Hf3ZrPd6Ag2 (I4mm)

This crystal was built from Hf2Pd3Ag (P4mm) by replacing 25% of the Hf by Zr in an ordered pattern.

The geometry is from r2SCAN (500 eV cutoff) under symmetry constraints. Values from the hybrid HSEsol, PBEsol and the machine-learned potential SevenNet-0 follow a separate relaxation.

Computing times, on virtual CPUs of a shared AMD EPYC server
Method | k-points | One run
r2SCAN | 6×6×6 | 1.7 min on 1 CPU
PBEsol | 6×6×6 | 63 s on 1 CPU
HSEsol | 6×6×6 | 1.7 min on 12 CPUs
SevenNet-0 | n/a | under 1 s on 1 CPU
One run is the wall time to compute the 12-atom cell from scratch, at fixed geometry with those k-points, plus any analysis of its bands, orbitals and charges, which differs between methods.

HSEsol tends to make a metal's bands too wide and its moments too large, so a GGA is often nearer to measurement. HSEsol is HSE06's screened hybrid on PBEsol in place of PBE. The density of states is a broadened average over interpolated bands, and can be 20% or more from the value at the Fermi level itself.

Property | r2SCAN | HSEsol | PBEsol | SevenNet-0
Formation energy (eV/atom) | −0.670 | n/a | −0.668 | −0.630
Volume per atom (Å³) | 17.29 | 16.86 | 16.91 | 17.69
Bulk modulus (GPa) | n/a | n/a | 167 | 148
Density of states within 0.4 eV of E_F (states/eV per atom) | 0.39 | 0.31 | 0.43 | n/a

It has no band gap in r2SCAN. It has none in HSEsol either.

At 0 K, r2SCAN finds no imaginary vibration at the zone centre.

The crystal is tetragonal (I4mm). Its primitive cell in POSCAR format:
Hf3ZrPd6Ag2
1.0
0 -3.4499 3.4499
0 -3.4499 -3.4499
8.715 3.4499 0
Pd Ag Zr Hf
6 2 1 3
Direct
0.1629 0.1629 0.3258
0.6619 0.6619 0.3238
0.3249 0.3249 0.6498
0.8238 0.8238 0.6475
0.0731 0.5731 0.1462
0.5731 0.0731 0.1462
0.4081 0.9081 0.8162
0.9081 0.4081 0.8162
0.9994 0.9994 0.9989
0.5001 0.5001 0.0001
0.2408 0.7408 0.4816
0.7408 0.2408 0.4816